Relaxed structures: SnGe2SiTe8

In SnGe2SiTe8, a fraction x of the Te atoms was replaced by S. Every composition used one cell of 12 atoms with 8 of these sites, and the atoms and the lattice relaxed.

SnGe2SiTe5S3 (P1), relaxed in r2SCAN (VASP):
12
Lattice="0.0132 0.0696 5.9586 -6.3774 -0.009 -0.0117 -0.0164 -10.2191 -0.1299" pbc="T T T"
Te -4.796 -1.332 1.311
Te -1.576 -8.651 1.353
S -5.11 -6.243 1.351
Te -1.555 -3.99 1.413
Ge -6.327 -7.396 2.907
Sn -3.17 0.019 3.09
Te -4.743 -3.994 4.297
S -1.186 -6.206 4.446
S -1.784 -1.403 4.507
Te -4.926 -8.79 4.576
Ge -3.139 -2.624 5.807
Si -6.327 -5.172 5.856

SnGe2SiTe4S4 (P2), relaxed in r2SCAN (VASP):
{"group": "P2", "cell": {"a": 5.864, "b": 9.917, "c": 6.435, "beta": 90.32}, "sites": [["Ge", "1b", 0, 0.2556, 0.5], ["Ge", "1c", 0.5, 0.7306, 0], ["S", "2e", 0.2298, 0.1374, 0.2916], ["S", "2e", 0.2426, 0.6128, 0.1928], ["Si", "1a", 0, 0.5073, 0], ["Sn", "1d", 0.5, 0.0076, 0.5], ["Te", "2e", 0.2249, 0.8641, 0.7636], ["Te", "2e", 0.2607, 0.3852, 0.7552]]}

SnGe2SiTe2S6 (P1), relaxed in r2SCAN (VASP):
12
Lattice="0.0109 0.2306 6.1348 -5.7942 -0.0057 -0.0112 -0.0095 -9.5302 -0.4114" pbc="T T T"
Si -5.745 -4.742 -0.147
S -1.39 -3.714 1.094
S -4.49 -5.79 1.231
Te -4.469 -1.214 1.345
S -1.26 -8.153 1.377
Sn -2.879 -9.39 2.689
Ge -5.759 -6.932 2.706
S -4.373 -8.045 4.045
Te -1.467 -5.675 4.385
S -1.511 -1.181 4.614
S -4.362 -3.452 4.734
Ge -2.85 -2.315 5.983
